Relaxed structures: Rh2PtAl

In Rh2PtAl, one Al atom in 8 was replaced by Ge, In or Pb. All runs used one cell of 32 atoms, in which the atoms and the lattice relaxed.

Rh2PtAl (I-4m2), relaxed in r2SCAN:
{"group": "I-4m2", "cell": {"a": 3.861, "c": 7.547}, "sites": [["Al", "2c", 0, 0.5, 0.25], ["Pt", "2b", 0, 0, 0.5], ["Rh", "2a", 0, 0, 0], ["Rh", "2d", 0, 0.5, 0.75]]}

Rh2PtAl (I-4m2), relaxed in PBEsol:
{"group": "I-4m2", "cell": {"a": 3.842, "c": 7.528}, "sites": [["Al", "2c", 0, 0.5, 0.25], ["Pt", "2b", 0, 0, 0.5], ["Rh", "2a", 0, 0, 0], ["Rh", "2d", 0, 0.5, 0.75]]}

Rh2PtAl (I-4m2), relaxed in r2SCAN+rVV10:
{"group": "I-4m2", "cell": {"a": 3.85, "c": 7.525}, "sites": [["Al", "2c", 0, 0.5, 0.25], ["Pt", "2b", 0, 0, 0.5], ["Rh", "2a", 0, 0, 0], ["Rh", "2d", 0, 0.5, 0.75]]}

Rh2PtAl (I-4m2), relaxed in HSE06:
{"group": "I-4m2", "cell": {"a": 3.862, "c": 7.469}, "sites": [["Al", "2c", 0, 0.5, 0.25], ["Pt", "2b", 0, 0, 0.5], ["Rh", "2a", 0, 0, 0], ["Rh", "2d", 0, 0.5, 0.75]]}

Rh2PtAl (I-4m2), relaxed in HSE03:
{"group": "I-4m2", "cell": {"a": 3.862, "c": 7.486}, "sites": [["Al", "2c", 0, 0.5, 0.25], ["Pt", "2b", 0, 0, 0.5], ["Rh", "2a", 0, 0, 0], ["Rh", "2d", 0, 0.5, 0.75]]}

Ge substituting for Al in Rh2PtAl (I-4m2), 1 in 8, relaxed in r2SCAN:
{"group": "I-4m2", "cell": {"a": 7.74, "c": 15.062}, "sites": [["Al", "2d", 0, 0.5, 0.75], ["Al", "4e", 0, 0, 0.25], ["Al", "8g", 0.2492, 0.2492, 0], ["Ge", "2c", 0, 0.5, 0.25], ["Pt", "8i", 0, 0.2471, 0.3736], ["Pt", "8i", 0, 0.2496, 0.8772], ["Rh", "2a", 0, 0, 0], ["Rh", "2b", 0, 0, 0.5], ["Rh", "4f", 0, 0.5, 0.0026], ["Rh", "8h", 0.2421, 0.2579, 0.75], ["Rh", "8i", 0, 0.2513, 0.1294], ["Rh", "8i", 0, 0.2515, 0.6223]]}

Ge substituting for Al in Rh2PtAl (I-4m2), 1 in 8, relaxed in PBEsol:
{"group": "I-4m2", "cell": {"a": 7.7, "c": 15.025}, "sites": [["Al", "2d", 0, 0.5, 0.75], ["Al", "4e", 0, 0, 0.25], ["Al", "8g", 0.2493, 0.2493, 0], ["Ge", "2c", 0, 0.5, 0.25], ["Pt", "8i", 0, 0.2473, 0.3738], ["Pt", "8i", 0, 0.2496, 0.8767], ["Rh", "2a", 0, 0, 0], ["Rh", "2b", 0, 0, 0.5], ["Rh", "4f", 0, 0.5, 0.0022], ["Rh", "8h", 0.2434, 0.2566, 0.75], ["Rh", "8i", 0, 0.2512, 0.1287], ["Rh", "8i", 0, 0.2514, 0.6229]]}

Ge substituting for Al in Rh2PtAl (I-4m2), 1 in 8, relaxed in r2SCAN+rVV10:
{"group": "I-4m2", "cell": {"a": 7.716, "c": 15.018}, "sites": [["Al", "2d", 0, 0.5, 0.75], ["Al", "4e", 0, 0, 0.25], ["Al", "8g", 0.2492, 0.2492, 0], ["Ge", "2c", 0, 0.5, 0.25], ["Pt", "8i", 0, 0.2473, 0.3736], ["Pt", "8i", 0, 0.2496, 0.8771], ["Rh", "2a", 0, 0, 0], ["Rh", "2b", 0, 0, 0.5], ["Rh", "4f", 0, 0.5, 0.0025], ["Rh", "8h", 0.2424, 0.2576, 0.75], ["Rh", "8i", 0, 0.2513, 0.1292], ["Rh", "8i", 0, 0.2514, 0.6224]]}

Ge substituting for Al in Rh2PtAl (I-4m2), 1 in 8, relaxed in HSE06:
{"group": "I-4m2", "cell": {"a": 7.737, "c": 14.916}, "sites": [["Al", "2d", 0, 0.5, 0.75], ["Al", "4e", 0, 0, 0.2501], ["Al", "8g", 0.2492, 0.2492, 0], ["Ge", "2c", 0, 0.5, 0.25], ["Pt", "8i", 0, 0.2477, 0.3733], ["Pt", "8i", 0, 0.2501, 0.8774], ["Rh", "2a", 0, 0, 0], ["Rh", "2b", 0, 0, 0.5], ["Rh", "4f", 0, 0.5, 0.0033], ["Rh", "8h", 0.2401, 0.2599, 0.75], ["Rh", "8i", 0, 0.252, 0.6213], ["Rh", "8i", 0, 0.252, 0.1307]]}

Ge substituting for Al in Rh2PtAl (I-4m2), 1 in 8, relaxed in HSE03:
{"group": "I-4m2", "cell": {"a": 7.739, "c": 14.943}, "sites": [["Al", "2d", 0, 0.5, 0.75], ["Al", "4e", 0, 0, 0.25], ["Al", "8g", 0.2492, 0.2492, 0], ["Ge", "2c", 0, 0.5, 0.25], ["Pt", "8i", 0, 0.2476, 0.3732], ["Pt", "8i", 0, 0.25, 0.8774], ["Rh", "2a", 0, 0, 0], ["Rh", "2b", 0, 0, 0.5], ["Rh", "4f", 0, 0.5, 0.0031], ["Rh", "8h", 0.2406, 0.2594, 0.75], ["Rh", "8i", 0, 0.2516, 0.1302], ["Rh", "8i", 0, 0.2517, 0.6217]]}

In substituting for Al in Rh2PtAl (I-4m2), 1 in 8, relaxed in r2SCAN:
{"group": "I-4m2", "cell": {"a": 7.752, "c": 15.174}, "sites": [["Al", "2d", 0, 0.5, 0.75], ["Al", "4e", 0, 0, 0.25], ["Al", "8g", 0.2499, 0.2499, 0.5], ["In", "2c", 0, 0.5, 0.25], ["Pt", "8i", 0, 0.2451, 0.3773], ["Pt", "8i", 0, 0.2509, 0.8765], ["Rh", "2a", 0, 0, 0], ["Rh", "2b", 0, 0, 0.5], ["Rh", "4f", 0, 0.5, 0.001], ["Rh", "8h", 0.2436, 0.2564, 0.75], ["Rh", "8i", 0, 0.2458, 0.1216], ["Rh", "8i", 0, 0.2518, 0.6233]]}

In substituting for Al in Rh2PtAl (I-4m2), 1 in 8, relaxed in PBEsol:
{"group": "I-4m2", "cell": {"a": 7.713, "c": 15.132}, "sites": [["Al", "2d", 0, 0.5, 0.75], ["Al", "4e", 0, 0, 0.2499], ["Al", "8g", 0.25, 0.25, 0.5], ["In", "2c", 0, 0.5, 0.25], ["Pt", "8i", 0, 0.2453, 0.3772], ["Pt", "8i", 0, 0.2509, 0.8764], ["Rh", "2a", 0, 0, 0], ["Rh", "2b", 0, 0, 0.5], ["Rh", "4f", 0, 0.5, 0.0009], ["Rh", "8h", 0.2439, 0.2561, 0.75], ["Rh", "8i", 0, 0.246, 0.1221], ["Rh", "8i", 0, 0.2517, 0.6235]]}

In substituting for Al in Rh2PtAl (I-4m2), 1 in 8, relaxed in r2SCAN+rVV10:
{"group": "I-4m2", "cell": {"a": 7.728, "c": 15.128}, "sites": [["Al", "2d", 0, 0.5, 0.75], ["Al", "4e", 0, 0, 0.2499], ["Al", "8g", 0.2499, 0.2499, 0.5], ["In", "2c", 0, 0.5, 0.25], ["Pt", "8i", 0, 0.2452, 0.3773], ["Pt", "8i", 0, 0.2509, 0.8765], ["Rh", "2a", 0, 0, 0], ["Rh", "2b", 0, 0, 0.5], ["Rh", "4f", 0, 0.5, 0.001], ["Rh", "8h", 0.2437, 0.2563, 0.75], ["Rh", "8i", 0, 0.2459, 0.1218], ["Rh", "8i", 0, 0.2518, 0.6233]]}

In substituting for Al in Rh2PtAl (I-4m2), 1 in 8, relaxed in HSE06:
{"group": "I-4m2", "cell": {"a": 7.753, "c": 15.02}, "sites": [["Al", "2d", 0, 0.5, 0.75], ["Al", "4e", 0, 0, 0.2497], ["Al", "8g", 0.2499, 0.2499, 0.5], ["In", "2c", 0, 0.5, 0.25], ["Pt", "8i", 0, 0.2439, 0.3772], ["Pt", "8i", 0, 0.2504, 0.8768], ["Rh", "2a", 0, 0, 0], ["Rh", "2b", 0, 0, 0.5], ["Rh", "4f", 0, 0.5, 0.0011], ["Rh", "8h", 0.2439, 0.2561, 0.75], ["Rh", "8i", 0, 0.2442, 0.1207], ["Rh", "8i", 0, 0.2505, 0.6233]]}

In substituting for Al in Rh2PtAl (I-4m2), 1 in 8, relaxed in HSE03:
{"group": "I-4m2", "cell": {"a": 7.752, "c": 15.057}, "sites": [["Al", "2d", 0, 0.5, 0.75], ["Al", "4e", 0, 0, 0.2498], ["Al", "8g", 0.2499, 0.2499, 0.5], ["In", "2c", 0, 0.5, 0.25], ["Pt", "8i", 0, 0.2448, 0.3774], ["Pt", "8i", 0, 0.2508, 0.8767], ["Rh", "2a", 0, 0, 0], ["Rh", "2b", 0, 0, 0.5], ["Rh", "4f", 0, 0.5, 0.0009], ["Rh", "8h", 0.2432, 0.2568, 0.75], ["Rh", "8i", 0, 0.2455, 0.1208], ["Rh", "8i", 0, 0.2515, 0.6235]]}

Pb substituting for Al in Rh2PtAl (I-4m2), 1 in 8, relaxed in r2SCAN:
{"group": "I-4m2", "cell": {"a": 7.777, "c": 15.189}, "sites": [["Al", "2d", 0, 0.5, 0.75], ["Al", "4e", 0, 0, 0.2499], ["Al", "8g", 0.2498, 0.2498, 0], ["Pb", "2c", 0, 0.5, 0.25], ["Pt", "8i", 0, 0.2421, 0.3779], ["Pt", "8i", 0, 0.2514, 0.8776], ["Rh", "2a", 0, 0, 0], ["Rh", "2b", 0, 0, 0.5], ["Rh", "4f", 0, 0.5, 0.002], ["Rh", "8h", 0.2392, 0.2608, 0.75], ["Rh", "8i", 0, 0.2443, 0.1215], ["Rh", "8i", 0, 0.2532, 0.6219]]}

Pb substituting for Al in Rh2PtAl (I-4m2), 1 in 8, relaxed in PBEsol:
{"group": "I-4m2", "cell": {"a": 7.735, "c": 15.15}, "sites": [["Al", "2d", 0, 0.5, 0.75], ["Al", "4e", 0, 0, 0.2499], ["Al", "8g", 0.2497, 0.2497, 0], ["Pb", "2c", 0, 0.5, 0.25], ["Pt", "8i", 0, 0.2424, 0.3779], ["Pt", "8i", 0, 0.2514, 0.8773], ["Rh", "2a", 0, 0, 0], ["Rh", "2b", 0, 0, 0.5], ["Rh", "4f", 0, 0.5, 0.0018], ["Rh", "8h", 0.2401, 0.2599, 0.75], ["Rh", "8i", 0, 0.2446, 0.1219], ["Rh", "8i", 0, 0.253, 0.6224]]}

Pb substituting for Al in Rh2PtAl (I-4m2), 1 in 8, relaxed in r2SCAN+rVV10:
{"group": "I-4m2", "cell": {"a": 7.751, "c": 15.147}, "sites": [["Al", "2d", 0, 0.5, 0.75], ["Al", "4e", 0, 0, 0.2499], ["Al", "8g", 0.2497, 0.2497, 0], ["Pb", "2c", 0, 0.5, 0.25], ["Pt", "8i", 0, 0.2423, 0.3779], ["Pt", "8i", 0, 0.2514, 0.8775], ["Rh", "2a", 0, 0, 0], ["Rh", "2b", 0, 0, 0.5], ["Rh", "4f", 0, 0.5, 0.002], ["Rh", "8h", 0.2396, 0.2604, 0.75], ["Rh", "8i", 0, 0.2445, 0.1217], ["Rh", "8i", 0, 0.2531, 0.6221]]}

Pb substituting for Al in Rh2PtAl (I-4m2), 1 in 8, relaxed in HSE06:
{"group": "I-4m2", "cell": {"a": 7.765, "c": 15.071}, "sites": [["Al", "2d", 0, 0.5, 0.75], ["Al", "4e", 0, 0, 0.2498], ["Al", "8g", 0.2496, 0.2496, 0], ["Pb", "2c", 0, 0.5, 0.25], ["Pt", "8i", 0, 0.2437, 0.3782], ["Pt", "8i", 0, 0.2516, 0.8775], ["Rh", "2a", 0, 0, 0], ["Rh", "2b", 0, 0, 0.5], ["Rh", "4f", 0, 0.5, 0.0016], ["Rh", "8h", 0.2374, 0.2626, 0.75], ["Rh", "8i", 0, 0.2465, 0.1204], ["Rh", "8i", 0, 0.2536, 0.6219]]}

Pb substituting for Al in Rh2PtAl (I-4m2), 1 in 8, relaxed in HSE03:
{"group": "I-4m2", "cell": {"a": 7.769, "c": 15.091}, "sites": [["Al", "2d", 0, 0.5, 0.75], ["Al", "4e", 0, 0, 0.2497], ["Al", "8g", 0.2497, 0.2497, 0], ["Pb", "2c", 0, 0.5, 0.25], ["Pt", "8i", 0, 0.2428, 0.3779], ["Pt", "8i", 0, 0.2515, 0.8778], ["Rh", "2a", 0, 0, 0], ["Rh", "2b", 0, 0, 0.5], ["Rh", "4f", 0, 0.5, 0.0019], ["Rh", "8h", 0.2381, 0.2619, 0.75], ["Rh", "8i", 0, 0.2451, 0.1207], ["Rh", "8i", 0, 0.2531, 0.6216]]}
